Relaxed structures: In3BP3Sb

In In3BP3Sb, a fraction x of the In atoms was replaced by Ga. Every composition used one cell of 8 atoms with 3 of these sites, and the atoms and the lattice relaxed.

In3BP3Sb (Amm2), relaxed in HSE06 (our DFT code):
{"group": "Amm2", "cell": {"a": 4.051, "b": 8.034, "c": 11.603}, "sites": [["B", "2a", 0, 0, 0.4855], ["In", "2a", 0, 0, 0.9973], ["In", "4e", 0.5, 0.2365, 0.258], ["P", "2b", 0.5, 0, 0.1209], ["P", "4d", 0, 0.2122, 0.3906], ["Sb", "2b", 0.5, 0, 0.599]]}

In3BP3Sb (Amm2), relaxed in AM05 (Quantum ESPRESSO):
{"group": "Amm2", "cell": {"a": 4.044, "b": 8.012, "c": 11.559}, "sites": [["B", "2a", 0, 0, 0.4855], ["In", "2a", 0, 0, 0.997], ["In", "4e", 0.5, 0.2366, 0.2582], ["P", "2b", 0.5, 0, 0.1207], ["P", "4d", 0, 0.2116, 0.3909], ["Sb", "2b", 0.5, 0, 0.5986]]}

In3BP3Sb (Amm2), relaxed in r2SCAN+SOC (our DFT code):
{"group": "Amm2", "cell": {"a": 4.061, "b": 8.052, "c": 11.615}, "sites": [["B", "2a", 0, 0, 0.4851], ["In", "2a", 0, 0, 0.9971], ["In", "4e", 0.5, 0.2363, 0.2581], ["P", "2b", 0.5, 0, 0.1207], ["P", "4d", 0, 0.2119, 0.3906], ["Sb", "2b", 0.5, 0, 0.5997]]}

In3BP3Sb (Amm2), relaxed in TM (VASP):
{"group": "Amm2", "cell": {"a": 4.029, "b": 8.013, "c": 11.535}, "sites": [["B", "2a", 0, 0, 0.4876], ["In", "2a", 0, 0, 0.9938], ["In", "4e", 0.5, 0.2348, 0.2581], ["P", "2b", 0.5, 0, 0.1187], ["P", "4d", 0, 0.2093, 0.3917], ["Sb", "2b", 0.5, 0, 0.6004]]}

In3BP3Sb (Amm2), relaxed in r2SCAN0 (VASP):
{"group": "Amm2", "cell": {"a": 4.028, "b": 7.995, "c": 11.565}, "sites": [["B", "2a", 0, 0, 0.4855], ["In", "2a", 0, 0, 0.9974], ["In", "4e", 0.5, 0.2364, 0.2579], ["P", "2b", 0.5, 0, 0.1209], ["P", "4d", 0, 0.2129, 0.3903], ["Sb", "2b", 0.5, 0, 0.5998]]}

In2GaBP3Sb (Amm2), relaxed in PBEsol (our DFT code):
{"group": "Amm2", "cell": {"a": 3.947, "b": 7.776, "c": 11.459}, "sites": [["B", "2a", 0, 0, 0.4867], ["Ga", "2a", 0, 0, 0.9999], ["In", "4e", 0.5, 0.2364, 0.2578], ["P", "2b", 0.5, 0, 0.1107], ["P", "4d", 0, 0.2215, 0.3946], ["Sb", "2b", 0.5, 0, 0.598]]}

In2GaBP3Sb (Amm2), relaxed in r2SCAN (our DFT code):
{"group": "Amm2", "cell": {"a": 3.964, "b": 7.82, "c": 11.528}, "sites": [["B", "2a", 0, 0, 0.4865], ["Ga", "2a", 0, 0, 0.0004], ["In", "4e", 0.5, 0.2362, 0.2576], ["P", "2b", 0.5, 0, 0.1107], ["P", "4d", 0, 0.222, 0.3942], ["Sb", "2b", 0.5, 0, 0.5989]]}

In2GaBP3Sb (Amm2), relaxed in AM05 (Quantum ESPRESSO):
{"group": "Amm2", "cell": {"a": 3.95, "b": 7.782, "c": 11.464}, "sites": [["B", "2a", 0, 0, 0.4865], ["Ga", "2a", 0, 0, 0.0002], ["In", "4e", 0.5, 0.2364, 0.2578], ["P", "2b", 0.5, 0, 0.1109], ["P", "4d", 0, 0.2215, 0.3945], ["Sb", "2b", 0.5, 0, 0.5979]]}

In2GaBP3Sb (Amm2), relaxed in r2SCAN+SOC (our DFT code):
{"group": "Amm2", "cell": {"a": 3.963, "b": 7.817, "c": 11.526}, "sites": [["B", "2a", 0, 0, 0.4865], ["Ga", "2a", 0, 0, 0.0004], ["In", "4e", 0.5, 0.2363, 0.2576], ["P", "2b", 0.5, 0, 0.1108], ["P", "4d", 0, 0.2221, 0.3941], ["Sb", "2b", 0.5, 0, 0.5989]]}

In2GaBP3Sb (Amm2), relaxed in r2SCAN0 (VASP):
{"group": "Amm2", "cell": {"a": 3.935, "b": 7.772, "c": 11.468}, "sites": [["B", "2a", 0, 0, 0.4867], ["Ga", "2a", 0, 0, 0.0003], ["In", "4e", 0.5, 0.2363, 0.2575], ["P", "2b", 0.5, 0, 0.1111], ["P", "4d", 0, 0.2225, 0.3938], ["Sb", "2b", 0.5, 0, 0.5992]]}

InGa2BP3Sb (Amm2), relaxed in PBEsol (our DFT code):
{"group": "Amm2", "cell": {"a": 3.881, "b": 7.791, "c": 11.0}, "sites": [["B", "2a", 0, 0, 0.4854], ["Ga", "4e", 0.5, 0.2334, 0.2581], ["In", "2a", 0, 0, 0.9945], ["P", "2b", 0.5, 0, 0.132], ["P", "4d", 0, 0.2131, 0.3818], ["Sb", "2b", 0.5, 0, 0.6083]]}

InGa2BP3Sb (Amm2), relaxed in r2SCAN (our DFT code):
{"group": "Amm2", "cell": {"a": 3.897, "b": 7.827, "c": 11.05}, "sites": [["B", "2a", 0, 0, 0.4848], ["Ga", "4e", 0.5, 0.2331, 0.2579], ["In", "2a", 0, 0, 0.9952], ["P", "2b", 0.5, 0, 0.1325], ["P", "4d", 0, 0.2139, 0.3814], ["Sb", "2b", 0.5, 0, 0.6089]]}

InGa2BP3Sb (Amm2), relaxed in AM05 (Quantum ESPRESSO):
{"group": "Amm2", "cell": {"a": 3.883, "b": 7.791, "c": 11.008}, "sites": [["B", "2a", 0, 0, 0.4852], ["Ga", "4e", 0.5, 0.2334, 0.2581], ["In", "2a", 0, 0, 0.9949], ["P", "2b", 0.5, 0, 0.1321], ["P", "4d", 0, 0.2133, 0.3818], ["Sb", "2b", 0.5, 0, 0.6081]]}

InGa2BP3Sb (Amm2), relaxed in r2SCAN+SOC (our DFT code):
{"group": "Amm2", "cell": {"a": 3.897, "b": 7.826, "c": 11.048}, "sites": [["B", "2a", 0, 0, 0.4848], ["Ga", "4e", 0.5, 0.2331, 0.2579], ["In", "2a", 0, 0, 0.9952], ["P", "2b", 0.5, 0, 0.1325], ["P", "4d", 0, 0.214, 0.3814], ["Sb", "2b", 0.5, 0, 0.6089]]}

Ga3BP3Sb (Amm2), relaxed in HSE06 (our DFT code):
{"group": "Amm2", "cell": {"a": 3.821, "b": 7.608, "c": 10.882}, "sites": [["B", "2a", 0, 0, 0.4859], ["Ga", "2a", 0, 0, 0.9991], ["Ga", "4e", 0.5, 0.2345, 0.2575], ["P", "2b", 0.5, 0, 0.1225], ["P", "4d", 0, 0.2234, 0.3851], ["Sb", "2b", 0.5, 0, 0.6072]]}

Ga3BP3Sb (Amm2), relaxed in AM05 (Quantum ESPRESSO):
{"group": "Amm2", "cell": {"a": 3.808, "b": 7.577, "c": 10.832}, "sites": [["B", "2a", 0, 0, 0.4857], ["Ga", "2a", 0, 0, 0.9989], ["Ga", "4e", 0.5, 0.2344, 0.2577], ["P", "2b", 0.5, 0, 0.1224], ["P", "4d", 0, 0.2233, 0.3851], ["Sb", "2b", 0.5, 0, 0.6073]]}

Ga3BP3Sb (Amm2), relaxed in r2SCAN+SOC (our DFT code):
{"group": "Amm2", "cell": {"a": 3.819, "b": 7.606, "c": 10.869}, "sites": [["B", "2a", 0, 0, 0.4856], ["Ga", "2a", 0, 0, 0.9992], ["Ga", "4e", 0.5, 0.2343, 0.2575], ["P", "2b", 0.5, 0, 0.1226], ["P", "4d", 0, 0.224, 0.3847], ["Sb", "2b", 0.5, 0, 0.6081]]}

Ga3BP3Sb (Amm2), relaxed in TM (VASP):
{"group": "Amm2", "cell": {"a": 3.804, "b": 7.567, "c": 10.817}, "sites": [["B", "2a", 0, 0, 0.4866], ["Ga", "2a", 0, 0, 0.9976], ["Ga", "4e", 0.5, 0.233, 0.2577], ["P", "2b", 0.5, 0, 0.1211], ["P", "4d", 0, 0.2223, 0.3853], ["Sb", "2b", 0.5, 0, 0.6084]]}

Ga3BP3Sb (Amm2), relaxed in r2SCAN0 (VASP):
{"group": "Amm2", "cell": {"a": 3.799, "b": 7.569, "c": 10.833}, "sites": [["B", "2a", 0, 0, 0.4859], ["Ga", "2a", 0, 0, 0.999], ["Ga", "4e", 0.5, 0.2342, 0.2575], ["P", "2b", 0.5, 0, 0.1225], ["P", "4d", 0, 0.2241, 0.3847], ["Sb", "2b", 0.5, 0, 0.6082]]}
